Relaxed structures: ZnWN2

In ZnWN2, every Zn atom was replaced by Mg or Cd. Each began in the structure of ZnWN2, and the atoms and the lattice relaxed within its symmetry.

ZnWN2 (P63/mmc), relaxed in r2SCAN+SOC:
{"group": "P6_3/mmc", "cell": {"a": 2.903, "c": 10.768}, "sites": [["N", "4f", "1/3", "2/3", 0.6294], ["W", "2c", "1/3", "2/3", 0.25], ["Zn", "2a", 0, 0, 0]]}

MgWN2 (P63/mmc), relaxed in r2SCAN+SOC:
{"group": "P6_3/mmc", "cell": {"a": 2.909, "c": 10.565}, "sites": [["Mg", "2a", 0, 0, 0], ["N", "4f", "1/3", "2/3", 0.6272], ["W", "2c", "1/3", "2/3", 0.25]]}

CdWN2 (P63/mmc), relaxed in PBEsol:
{"group": "P6_3/mmc", "cell": {"a": 2.946, "c": 11.965}, "sites": [["Cd", "2a", 0, 0, 0], ["N", "4f", "1/3", "2/3", 0.6462], ["W", "2c", "1/3", "2/3", 0.25]]}

CdWN2 (P63/mmc), relaxed in r2SCAN+SOC:
{"group": "P6_3/mmc", "cell": {"a": 2.962, "c": 11.908}, "sites": [["Cd", "2a", 0, 0, 0], ["N", "4f", "1/3", "2/3", 0.6448], ["W", "2c", "1/3", "2/3", 0.25]]}

CdWN2 (P63/mmc), relaxed in HSE06:
{"group": "P6_3/mmc", "cell": {"a": 2.956, "c": 11.769}, "sites": [["Cd", "2a", 0, 0, 0], ["N", "4f", "1/3", "2/3", 0.6437], ["W", "2c", "1/3", "2/3", 0.25]]}

CdWN2 (P63/mmc), held on the lattice of ZnWN2, relaxed in r2SCAN:
{"group": "P6_3/mmc", "cell": {"a": 2.904, "c": 10.768}, "sites": [["Cd", "2a", 0, 0, 0], ["N", "4f", "1/3", "2/3", 0.6374], ["W", "2c", "1/3", "2/3", 0.25]]}

CdWN2 (P63/mmc), held on the lattice of ZnWN2, relaxed in PBEsol:
{"group": "P6_3/mmc", "cell": {"a": 2.893, "c": 10.746}, "sites": [["Cd", "2a", 0, 0, 0], ["N", "4f", "1/3", "2/3", 0.6375], ["W", "2c", "1/3", "2/3", 0.25]]}

CdWN2 (P63/mmc), held on the lattice of ZnWN2, relaxed in r2SCAN+SOC:
{"group": "P6_3/mmc", "cell": {"a": 2.903, "c": 10.768}, "sites": [["Cd", "2a", 0, 0, 0], ["N", "4f", "1/3", "2/3", 0.6374], ["W", "2c", "1/3", "2/3", 0.25]]}

CdWN2 (P63/mmc), held on the lattice of ZnWN2, relaxed in HSE06:
{"group": "P6_3/mmc", "cell": {"a": 2.895, "c": 10.756}, "sites": [["Cd", "2a", 0, 0, 0], ["N", "4f", "1/3", "2/3", 0.6377], ["W", "2c", "1/3", "2/3", 0.25]]}
